Relaxed structures: Fe4RhNi3

In Fe4RhNi3, one Ni atom in 12 (site 3 of 3) was replaced by Co, Pd or Pt. All runs used one cell of 32 atoms, in which the atoms and the lattice relaxed.

Fe4RhNi3 (Pmma), spin-polarized, relaxed in PBEsol:
{"group": "Pmma", "cell": {"a": 8.216, "b": 5.039, "c": 4.352}, "sites": [["Fe", "4g", 0, 0.2436, 0], ["Fe", "4k", 0.25, 0.2451, 0.3352], ["Ni", "2c", 0, 0, 0.5], ["Ni", "2e", 0.25, 0, 0.8349], ["Ni", "2f", 0.25, 0.5, 0.8487], ["Rh", "2d", 0, 0.5, 0.5]]}

Co substituting for Ni (site 3 of 3) in Fe4RhNi3 (Pmma), 1 in 12, spin-polarized, relaxed in PBEsol:
{"group": "Amm2", "cell": {"a": 8.217, "b": 10.099, "c": 8.691}, "sites": [["Co", "2b", 0.5, 0, 0.1794], ["Fe", "4d", 0, 0.127, 0.0815], ["Fe", "4d", 0, 0.1276, 0.5821], ["Fe", "4e", 0.5, 0.1267, 0.4174], ["Fe", "4e", 0.5, 0.1273, 0.9197], ["Fe", "8f", 0.2502, 0.1287, 0.2496], ["Fe", "8f", 0.2502, 0.1279, 0.7499], ["Ni", "2a", 0, 0, 0.3247], ["Ni", "2a", 0, 0, 0.8246], ["Ni", "2b", 0.5, 0, 0.6751], ["Ni", "4d", 0, 0.2498, 0.332], ["Ni", "4e", 0.5, 0.2481, 0.6673], ["Ni", "8f", 0.2499, 0.25, 0.9998], ["Rh", "4c", 0.2496, 0, 0.9997], ["Rh", "4c", 0.2499, 0, 0.4997]]}

Pd substituting for Ni (site 3 of 3) in Fe4RhNi3 (Pmma), 1 in 12, spin-polarized, relaxed in PBEsol:
{"group": "Amm2", "cell": {"a": 8.261, "b": 10.148, "c": 8.731}, "sites": [["Fe", "4d", 0, 0.1273, 0.5804], ["Fe", "4d", 0, 0.1279, 0.0813], ["Fe", "4e", 0.5, 0.1267, 0.9152], ["Fe", "4e", 0.5, 0.1329, 0.4261], ["Fe", "8f", 0.2434, 0.1314, 0.2505], ["Fe", "8f", 0.25, 0.1268, 0.7487], ["Ni", "2a", 0, 0, 0.3251], ["Ni", "2a", 0, 0, 0.8226], ["Ni", "2b", 0.5, 0, 0.6741], ["Ni", "4d", 0, 0.2484, 0.8323], ["Ni", "4e", 0.5, 0.2477, 0.6705], ["Ni", "8f", 0.2499, 0.2494, 0.0002], ["Pd", "2b", 0.5, 0, 0.1785], ["Rh", "4c", 0.2454, 0, 0.9979], ["Rh", "4c", 0.251, 0, 0.4973]]}

Pt substituting for Ni (site 3 of 3) in Fe4RhNi3 (Pmma), 1 in 12, spin-polarized, relaxed in PBEsol:
{"group": "Amm2", "cell": {"a": 8.265, "b": 10.146, "c": 8.738}, "sites": [["Fe", "4d", 0, 0.1274, 0.0817], ["Fe", "4d", 0, 0.128, 0.5807], ["Fe", "4e", 0.5, 0.1277, 0.915], ["Fe", "4e", 0.5, 0.1314, 0.4255], ["Fe", "8f", 0.2438, 0.1309, 0.2509], ["Fe", "8f", 0.25, 0.1272, 0.7489], ["Ni", "2a", 0, 0, 0.3255], ["Ni", "2a", 0, 0, 0.822], ["Ni", "2b", 0.5, 0, 0.6745], ["Ni", "4d", 0, 0.2485, 0.8324], ["Ni", "4e", 0.5, 0.2471, 0.6696], ["Ni", "8f", 0.2496, 0.2496, 0], ["Pt", "2b", 0.5, 0, 0.1771], ["Rh", "4c", 0.2447, 0, 0.997], ["Rh", "4c", 0.25, 0, 0.499]]}
